Orthorhombic Lu3TaO7 from first principles

Lu3TaO7 was modelled from La3TaO7 (Cmmm) by replacing La by Lu.

How was it computed?
VASP relaxed the cell in PBE, with PBE PAW potentials (O, Lu_3, Ta_pv), a 520 eV cutoff, Gaussian smearing of 0.02 eV. That geometry also served for the hybrid HSE06@PBE (GPAW). A copy was also relaxed with the machine-learned potential SevenNet-l3i5.

Computing times, on virtual CPUs of a shared server
Method | k-points | One run
PBE (VASP) | 4×4×7 | not given
SCAN (VASP) | 4×4×7 | not given
HSE06@PBE (GPAW) | 2×2×4 | 3.7 min on 4 CPUs
SevenNet-l3i5 | n/a | under 1 s on 1 CPU
One run is the wall time to compute the 11-atom cell from scratch, at fixed geometry with those k-points, plus any analysis of its bands, orbitals and charges, which differs between methods.

A machine-learned potential finds that this structure, once disturbed, distorts and gains at least 55 meV per atom. PBE (VASP): With the Lu_3 pseudopotential, Lu's bonds to O and F come out up to about 1% shorter than in all-electron runs with the same functional, and volumes up to 4% smaller.

Where are the atoms?
The crystal is orthorhombic (Cmmm). Its primitive cell in JSON:
{"lattice_angstrom": [[-6.3429, -0.026, 0.0], [2.2029, -5.9481, 0.0], [0.0, 0.0, 3.7824]], "species": ["O", "O", "O", "O", "O", "O", "O", "Lu", "Lu", "Lu", "Ta"], "fractional": [[0.5, 0.5, 0.5], [0.4249, 0.1664, 0.0], [0.8336, 0.5751, 0.0], [0.5751, 0.8336, 0.0], [0.1664, 0.4249, 0.0], [0.1345, 0.8655, 0.5], [0.8655, 0.1345, 0.5], [0.0, 0.0, 0.0], [0.5, 0.0, 0.5], [0.0, 0.5, 0.5], [0.5, 0.5, 0.0]]}

What does the calculation predict?
Method | Band gap (eV) | Formation energy (eV/atom) | Volume per atom (Å³) | Bulk modulus (GPa)
PBE | 3.22 | −3.400 | 12.99 | n/a
HSE06@PBE | 4.92 | n/a | n/a | n/a
SevenNet-l3i5 | n/a | −3.389 | 13.01 | 167

In PBE the gap is direct; the valence edge is mainly O p; the conduction edge is mainly Lu d and Lu s.

What is known of its stability?
At 0 K, SevenNet-l3i5 finds it unstable, with imaginary vibration at the zone centre (down to 191i cm⁻¹).